Mg2Cd3Se2Te3 (I-4m2)

The starting structure is that of CdTe (F-43m), with 2/5 of the Te replaced by Se and 2/5 of the Cd replaced by Mg in one ordered arrangement.

Method
r2SCAN: meta-GGA DFT (our DFT code), gave the structure
HSE06: hybrid DFT (VASP), at the r2SCAN geometry

Computing times, on virtual CPUs of a shared AMD EPYC server
Method | k-points | One run
r2SCAN (our DFT code) | 6×6×6 | 2.3 min on 1 CPU
MS-PBEl (VASP) | 6×6×6 | not given
HSE06 (VASP) | 3×3×3 | not given
HSE03 (VASP) | 3×3×3 | not given
One run is the wall time to compute the 10-atom cell from scratch, at fixed geometry with those k-points, plus any analysis of its bands, orbitals and charges, which differs between methods.

Spin-orbit coupling is left out of the properties listed below, though the crystal holds Te. For the thermal conductivity, force constants were fitted to randomly displaced supercells, with k-meshes of their own, for the phonons' Boltzmann equation with three-phonon, four-phonon and isotope scattering. The crystal is perfect, ordered and at its 0 K volume, and conduction and scattering by electrons are left out. With r2SCAN or PBEsol, half of about 90 measured crystals came within a fifth and nine in ten within a factor of 2, not counting the softest and most anharmonic, for which no value is given. A random alloy can conduct several times less than an ordered one, and tens of times less if its masses differ widely. A learned potential lacks long-range dipole forces, and is typically 10 to 25% from DFT.

Structure
data_Mg2Cd3Se2Te3
_symmetry_space_group_name_H-M 'I-4m2'
_symmetry_Int_Tables_number 119
_cell_length_a 4.503
_cell_length_b 4.503
_cell_length_c 31.55
_cell_angle_alpha 90
_cell_angle_beta 90
_cell_angle_gamma 90
loop_
_atom_site_label
_atom_site_fract_x
_atom_site_fract_y
_atom_site_fract_z
Mg1 0 0 0.3023
Se1 0 0.5 0.0458
Cd1 0 0 0.0921
Cd2 0 0 0.5
Te1 0 0.5 0.25
Te2 0.5 0 0.146

Properties
Method | Band gap (eV) | Formation energy (eV/atom) | Volume per atom (Å³) | Mean lattice thermal conductivity at 300 K (W/(m K))
r2SCAN | 1.63 | −0.833 | 31.99 | 4.96
HSE06 | 2.00 | n/a | n/a | n/a

In r2SCAN the gap is direct; the valence edge is mainly Te p and Se p. LDA in the program VASP disagrees on the band gap, giving 0.94 eV. Local-orbital LDA in the program SIESTA disagrees on the band gap, giving 1.04 eV.

Stability
At 0 K, r2SCAN finds no imaginary vibration at the zone centre.